Trigonal Mg2CdCo3O6 from first principles

This crystal was modelled from MgZnO2 (P3m1; itself made from ZnO by substitution) by replacing 33.3% of the Mg by Cd in an ordered pattern, then replacing Zn by Co.

How was it computed?
Structure relaxed by PBEsol in a DFT program. Relaxed separately: the machine-learned potential MACE-MPA-0.

Computing times, on virtual CPUs of a shared Intel Xeon (Granite Rapids) server
Method | k-points | One run
PBEsol | 6×6×6 | 2.5 min on 2 CPUs
HSE06 | 3×3×3 | 4.9 min on 2 CPUs
MACE-MPA-0 | n/a | under 1 s on 1 CPU
One run is the wall time to compute the 12-atom cell from scratch, at fixed geometry with those k-points, plus any analysis of its bands, orbitals and charges, which differs between methods.

The density of states is a broadened average over interpolated bands, and can be 20% or more from the value at the Fermi level itself. PBEsol often misses the gap of magnetic compounds like this one. Bulk Mg2CdCo3O6 was computed with parallel spins. At its relaxed geometry under PBEsol, the lower of two antiparallel starts ends about 40 meV per magnetic atom lower, so the moment, gap and stability given are not the ground state's.

Where are the atoms?
data_Mg2CdCo3O6
_symmetry_space_group_name_H-M 'R3'
_symmetry_Int_Tables_number 146
_cell_length_a 5.663
_cell_length_b 5.663
_cell_length_c 15.73
_cell_angle_alpha 90
_cell_angle_beta 90
_cell_angle_gamma 120
loop_
_atom_site_label
_atom_site_fract_x
_atom_site_fract_y
_atom_site_fract_z
O1 0 0 0.3089
O2 0 0 0.9628
O3 0 0 0.6211
O4 0.6452 0.006 0.1235
Cd1 0 0 0.1689
Mg1 0 0 0.8355
Mg2 0 0 0.4934
Co1 0.007 0.6632 0.3332

What is known of its stability?
At 0 K, MACE-MPA-0 finds no imaginary vibration at the zone centre.

What does the calculation predict?
Property | PBEsol | MACE-MPA-0
Formation energy (eV/atom) | −1.299 | n/a
Spin moment per atom (μB) | 0.75 | n/a
Volume per atom (Å³) | 12.14 | 12.91
Bulk modulus (GPa) | n/a | 128
Density of states within 0.4 eV of E_F (states/eV per atom) | 0.49 | n/a

It has no band gap in PBEsol, and the states at the Fermi level are mainly Co d.